Relaxed structures: TiTaAlC

Films of TiTaAlC with (10-10) faces were cut to different thicknesses. Each has the bulk's composition, and bare surfaces. The in-plane lattice was held at the bulk's, and all atoms relaxed.

The (10-10) surface of TiTaAlC (P-3m1), 5.3 Å film, relaxed in PBE:
16
Lattice="3.0798 0 0 0 13.8625 0 0 0 17.4471" pbc="T T F"
Al 0 10.928 5.708
Ta 0 2.001 7.241
Ti 0 5.044 7.248
C 1.54 0.55 7.379
C 1.54 6.404 7.446
Ta 0 12.946 7.79
Ti 0 7.826 7.86
Al 1.54 10.385 7.947
Al 0 3.477 9.5
Ti 1.54 6.037 9.587
Ta 1.54 0.917 9.658
C 0 7.459 10.001
C 0 13.312 10.068
Ti 1.54 8.819 10.199
Ta 1.54 11.861 10.206
Al 1.54 2.935 11.739

The (10-10) surface of TiTaAlC (P-3m1), 8.0 Å film, relaxed in PBE:
24
Lattice="3.0798 0 0 0 13.8625 0 0 0 20.1154" pbc="T T F"
Al 0 10.42 6.545
Ta 0 1.766 6.832
Ti 0 5.253 6.831
C 1.54 0.35 7.257
C 1.54 6.518 7.329
Ta 0 12.9 8.048
Ti 0 7.825 8.092
Al 0 3.536 8.854
Al 1.54 10.388 8.87
Ta 1.54 1.311 9.348
Ti 1.54 5.723 9.36
C 0 0 10.058
C 0 6.931 10.058
Ti 1.54 8.139 10.756
Ta 1.54 12.552 10.767
Al 1.54 3.474 11.245
Al 0 10.327 11.261
Ti 0 6.037 12.023
Ta 0 0.962 12.068
C 1.54 7.344 12.786
C 1.54 13.513 12.859
Ti 0 8.61 13.284
Ta 0 12.097 13.284
Al 0 3.442 13.57

The (10-10) surface of TiTaAlC (P-3m1), 10.7 Å film, relaxed in PBE:
32
Lattice="3.0798 0 0 0 13.8625 0 0 0 22.7836" pbc="T T F"
Ta 0 1.605 6.733
Ti 0 5.435 6.732
Al 0 10.392 6.715
C 1.54 0.227 7.231
C 1.54 6.648 7.298
Ta 0 12.839 8.108
Ti 0 7.9 8.155
Al 0 3.545 8.629
Al 1.54 10.376 9.088
Ta 1.54 1.326 9.252
Ti 1.54 5.727 9.275
C 0 0.027 10.049
C 0 6.925 10.058
Ti 1.54 8.064 10.898
Ta 1.54 12.635 10.882
Al 1.54 3.515 11.098
Al 0 10.348 11.685
Ta 0 1.228 11.902
Ti 0 5.799 11.886
C 1.54 6.937 12.726
C 1.54 13.835 12.735
Ti 0 8.135 13.508
Ta 0 12.537 13.532
Al 0 3.487 13.696
Al 1.54 10.318 14.154
Ti 1.54 5.962 14.628
Ta 1.54 1.024 14.675
C 0 7.215 15.485
C 0 13.635 15.553
Al 1.54 3.47 16.069
Ti 1.54 8.427 16.052
Ta 1.54 12.258 16.05

The (10-10) surface of TiTaAlC (P-3m1), 13.3 Å film, relaxed in PBE:
40
Lattice="3.0798 0 0 0 13.8625 0 0 0 25.4519" pbc="T T F"
Ta 0 1.579 6.719
Ti 0 5.473 6.736
Al 0 10.383 6.725
C 1.54 0.204 7.228
C 1.54 6.69 7.292
Ta 0 12.824 8.116
Ti 0 7.928 8.17
Al 0 3.543 8.592
Al 1.54 10.382 9.118
Ta 1.54 1.306 9.241
Ti 1.54 5.749 9.252
C 0 0.004 10.043
C 0 6.944 10.063
Ti 1.54 8.072 10.915
Ta 1.54 12.627 10.915
Al 1.54 3.527 11.056
Al 0 10.351 11.786
Ta 0 1.262 11.861
Ti 0 5.788 11.861
C 1.54 0 12.726
C 1.54 6.931 12.726
Ti 0 8.075 13.591
Ta 0 12.6 13.591
Al 0 3.511 13.666
Al 1.54 10.336 14.396
Ta 1.54 1.235 14.537
Ti 1.54 5.791 14.537
C 0 6.919 15.389
C 0 13.859 15.409
Ti 1.54 8.114 16.2
Ta 1.54 12.557 16.211
Al 1.54 3.48 16.334
Al 0 10.32 16.86
Ta 0 1.039 17.336
Ti 0 5.934 17.281
C 1.54 7.173 18.16
C 1.54 13.659 18.223
Al 0 3.48 18.727
Ti 0 8.389 18.716
Ta 0 12.284 18.732
